Orthorhombic EuSr2AlBi3 from first principles

The starting structure is that of Sr3AlAs3 (Cmce), with the Sr on one of its sites replaced by Eu, and As replaced by Bi.

Method
VASP relaxed the atoms and the lattice in PBE+U, with PBE PAW potentials (Al, Sr_sv, Eu, Bi), a 520 eV cutoff, Gaussian smearing of 0.1 eV, U = 6 eV on Eu f and 4×4×2 k-points along the computed cell's own vectors. The spins are collinear and spin–orbit coupling is left out, so no moment has an orbital part. An atom's moment is the part within a sphere round it, so the atoms' moments needn't add up to the cell's. In a test, a search of spin orders like the one below ended with antiparallel spins for three in four known antiferromagnets, and with parallel ones for seven in eight ferromagnets.

Computing times, on virtual CPUs of a shared Intel Xeon server
Method | k-points | Work | Runs | Total CPU time
PBE+U (VASP) | 4×4×2 | 1 cell of 28 atoms, relaxed | 6 | 51 h
A total includes any relaxation, mostly from another method's geometry, and further runs for band edges, spin states, other properties or references, whose cells and meshes can differ.

The PBE+U formation energy is against the pure elements, each relaxed by the same method, and has no fitted corrections. In a test on known compounds, such values lay typically 0.05 eV per atom from measured enthalpies, and over 0.18 in one case of ten. It doesn't show whether the crystal is stable against other compounds.

Structure
The crystal is orthorhombic (Cmce). Its 28-atom cell in extended XYZ format, in Å:
28
Lattice="10.4915 -3.5377 0 10.4915 3.5377 0 0 0 13.8777" pbc="T T T"
Al 19.186 0 0
Al 8.694 0 6.939
Al 1.797 0 0
Al 12.289 0 6.939
Sr 6.812 -1.421 1.764
Sr 6.812 1.421 12.114
Sr 6.812 -2.117 8.703
Sr 6.812 2.117 5.175
Sr 14.171 1.421 12.114
Sr 14.171 -1.421 1.764
Sr 14.171 2.117 5.175
Sr 14.171 -2.117 8.703
Eu 10.492 -2.151 4.969
Eu 10.492 2.151 8.909
Eu 10.492 -1.387 11.908
Eu 10.492 1.387 1.97
Bi 10.492 -2.003 1.56
Bi 10.492 2.003 12.317
Bi 10.492 -1.535 8.499
Bi 10.492 1.535 5.379
Bi 13.865 2.015 1.739
Bi 13.865 -2.015 12.139
Bi 13.865 1.523 8.678
Bi 13.865 -1.523 5.2
Bi 7.118 -2.015 12.139
Bi 7.118 2.015 1.739
Bi 7.118 -1.523 5.2
Bi 7.118 1.523 8.678

Spin moments in μB, in the same order of atoms:
PBE+U: 0.00 0.00 0.00 0.00 0.00 0.00 0.00 0.00 0.00 0.00 0.00 0.00 6.75 −6.75 −6.75 6.75 −0.01 0.01 0.01 −0.01 −0.01 0.01 0.01 −0.01 0.01 −0.01 −0.01 0.01

Results
Property | Method and value
Net spin moment of the 28-atom cell | PBE+U gives 0.00 μB
Formation energy | PBE+U gives −0.712 eV/atom
Volume | PBE+U gives 36.79 Å³ per atom

In PBE+U the state given has antiparallel spins that cancel, and a gap at the computed k-points. Its spins started with sizes of 7 μB on Eu. The crystal was first relaxed from a start with parallel spins, and two other patterns of signs were then tried at that geometry. The lower lay 2 meV per atom of Eu below the first state, so it was relaxed in its turn and is the one given. The first had parallel spins, with a net moment of 28.00 μB for this cell. So small a difference leaves the true order open. The relaxation kept the symmetry of the atoms and their starting spins. Any distortions of under 0.02 Å were then averaged out.